Relaxed structures: Pb2HgSn2Te5

Hydrostatic pressure was applied to Pb2HgSn2Te5. The atoms and the lattice relaxed at each pressure.

Pb2HgSn2Te5 (P4mm), unstable to distortion according to a learned potential, relaxed in PBEsol (GPAW):
{"group": "P4mm", "cell": {"a": 4.372, "c": 15.829}, "sites": [["Hg", "1a", 0, 0, 0.3709], ["Pb", "1a", 0, 0, 0.179], ["Pb", "1a", 0, 0, 0.963], ["Sn", "1a", 0, 0, 0.5519], ["Sn", "1a", 0, 0, 0.7516], ["Te", "1b", 0.5, 0.5, 0.1368], ["Te", "1b", 0.5, 0.5, 0.3417], ["Te", "1b", 0.5, 0.5, 0.5375], ["Te", "1b", 0.5, 0.5, 0.7354], ["Te", "1b", 0.5, 0.5, 0.9323]]}

Pb2HgSn2Te5 (P4mm), unstable to distortion according to a learned potential, relaxed in LDA (CP2K):
{"group": "P4mm", "cell": {"a": 4.359, "c": 15.705}, "sites": [["Hg", "1a", 0, 0, 0.363], ["Pb", "1a", 0, 0, 0.1705], ["Pb", "1a", 0, 0, 0.9571], ["Sn", "1a", 0, 0, 0.5474], ["Sn", "1a", 0, 0, 0.7485], ["Te", "1b", 0.5, 0.5, 0.1434], ["Te", "1b", 0.5, 0.5, 0.3457], ["Te", "1b", 0.5, 0.5, 0.5422], ["Te", "1b", 0.5, 0.5, 0.7418], ["Te", "1b", 0.5, 0.5, 0.9403]]}

Pb2HgSn2Te5 (P4mm), at 1 GPa, relaxed in r2SCAN (VASP):
{"group": "P4mm", "cell": {"a": 4.415, "c": 15.939}, "sites": [["Hg", "1a", 0, 0, 0.3717], ["Pb", "1a", 0, 0, 0.1791], ["Pb", "1a", 0, 0, 0.9606], ["Sn", "1a", 0, 0, 0.5513], ["Sn", "1a", 0, 0, 0.7498], ["Te", "1b", 0.5, 0.5, 0.1374], ["Te", "1b", 0.5, 0.5, 0.3421], ["Te", "1b", 0.5, 0.5, 0.5386], ["Te", "1b", 0.5, 0.5, 0.7365], ["Te", "1b", 0.5, 0.5, 0.933]]}

Pb2HgSn2Te5 (P4mm), at 1 GPa, relaxed in PBEsol (GPAW):
{"group": "P4mm", "cell": {"a": 4.34, "c": 15.737}, "sites": [["Hg", "1a", 0, 0, 0.372], ["Pb", "1a", 0, 0, 0.1802], ["Pb", "1a", 0, 0, 0.9646], ["Sn", "1a", 0, 0, 0.553], ["Sn", "1a", 0, 0, 0.7529], ["Te", "1b", 0.5, 0.5, 0.1352], ["Te", "1b", 0.5, 0.5, 0.3404], ["Te", "1b", 0.5, 0.5, 0.5365], ["Te", "1b", 0.5, 0.5, 0.7343], ["Te", "1b", 0.5, 0.5, 0.931]]}

Pb2HgSn2Te5 (P4mm), at 1 GPa, relaxed in LDA (CP2K):
{"group": "P4mm", "cell": {"a": 4.332, "c": 15.611}, "sites": [["Hg", "1a", 0, 0, 0.3636], ["Pb", "1a", 0, 0, 0.1712], ["Pb", "1a", 0, 0, 0.9579], ["Sn", "1a", 0, 0, 0.548], ["Sn", "1a", 0, 0, 0.7492], ["Te", "1b", 0.5, 0.5, 0.1424], ["Te", "1b", 0.5, 0.5, 0.3451], ["Te", "1b", 0.5, 0.5, 0.5418], ["Te", "1b", 0.5, 0.5, 0.7412], ["Te", "1b", 0.5, 0.5, 0.9396]]}

Pb2HgSn2Te5 (P4mm), at 2 GPa, relaxed in r2SCAN (VASP):
{"group": "P4mm", "cell": {"a": 4.384, "c": 15.845}, "sites": [["Hg", "1a", 0, 0, 0.3722], ["Pb", "1a", 0, 0, 0.1798], ["Pb", "1a", 0, 0, 0.9618], ["Sn", "1a", 0, 0, 0.5519], ["Sn", "1a", 0, 0, 0.7506], ["Te", "1b", 0.5, 0.5, 0.1363], ["Te", "1b", 0.5, 0.5, 0.3412], ["Te", "1b", 0.5, 0.5, 0.538], ["Te", "1b", 0.5, 0.5, 0.7358], ["Te", "1b", 0.5, 0.5, 0.9322]]}

Pb2HgSn2Te5 (P4mm), at 2 GPa, relaxed in PBEsol (GPAW):
{"group": "P4mm", "cell": {"a": 4.309, "c": 15.659}, "sites": [["Hg", "1a", 0, 0, 0.3734], ["Pb", "1a", 0, 0, 0.1818], ["Pb", "1a", 0, 0, 0.9664], ["Sn", "1a", 0, 0, 0.5543], ["Sn", "1a", 0, 0, 0.7543], ["Te", "1b", 0.5, 0.5, 0.1335], ["Te", "1b", 0.5, 0.5, 0.3389], ["Te", "1b", 0.5, 0.5, 0.5353], ["Te", "1b", 0.5, 0.5, 0.7328], ["Te", "1b", 0.5, 0.5, 0.9293]]}

Pb2HgSn2Te5 (P4mm), at 2 GPa, relaxed in LDA (CP2K):
{"group": "P4mm", "cell": {"a": 4.305, "c": 15.529}, "sites": [["Hg", "1a", 0, 0, 0.3644], ["Pb", "1a", 0, 0, 0.1722], ["Pb", "1a", 0, 0, 0.9589], ["Sn", "1a", 0, 0, 0.5488], ["Sn", "1a", 0, 0, 0.7499], ["Te", "1b", 0.5, 0.5, 0.1413], ["Te", "1b", 0.5, 0.5, 0.3444], ["Te", "1b", 0.5, 0.5, 0.5413], ["Te", "1b", 0.5, 0.5, 0.7403], ["Te", "1b", 0.5, 0.5, 0.9384]]}

Pb2HgSn2Te5 (P4mm), at 4 GPa, relaxed in r2SCAN (VASP):
{"group": "P4mm", "cell": {"a": 4.329, "c": 15.687}, "sites": [["Hg", "1a", 0, 0, 0.3737], ["Pb", "1a", 0, 0, 0.1815], ["Pb", "1a", 0, 0, 0.9642], ["Sn", "1a", 0, 0, 0.5534], ["Sn", "1a", 0, 0, 0.7523], ["Te", "1b", 0.5, 0.5, 0.1341], ["Te", "1b", 0.5, 0.5, 0.3394], ["Te", "1b", 0.5, 0.5, 0.5367], ["Te", "1b", 0.5, 0.5, 0.7343], ["Te", "1b", 0.5, 0.5, 0.9303]]}

Pb2HgSn2Te5 (P4mm), at 4 GPa, relaxed in PBEsol (GPAW):
{"group": "P4mm", "cell": {"a": 4.25, "c": 15.534}, "sites": [["Hg", "1a", 0, 0, 0.3768], ["Pb", "1a", 0, 0, 0.1852], ["Pb", "1a", 0, 0, 0.9703], ["Sn", "1a", 0, 0, 0.5574], ["Sn", "1a", 0, 0, 0.7575], ["Te", "1b", 0.5, 0.5, 0.1297], ["Te", "1b", 0.5, 0.5, 0.3356], ["Te", "1b", 0.5, 0.5, 0.5324], ["Te", "1b", 0.5, 0.5, 0.7295], ["Te", "1b", 0.5, 0.5, 0.9257]]}

Pb2HgSn2Te5 (P4mm), at 4 GPa, relaxed in LDA (CP2K):
{"group": "P4mm", "cell": {"a": 4.257, "c": 15.383}, "sites": [["Hg", "1a", 0, 0, 0.3663], ["Pb", "1a", 0, 0, 0.1742], ["Pb", "1a", 0, 0, 0.9609], ["Sn", "1a", 0, 0, 0.5506], ["Sn", "1a", 0, 0, 0.7515], ["Te", "1b", 0.5, 0.5, 0.1389], ["Te", "1b", 0.5, 0.5, 0.3429], ["Te", "1b", 0.5, 0.5, 0.54], ["Te", "1b", 0.5, 0.5, 0.7385], ["Te", "1b", 0.5, 0.5, 0.9361]]}
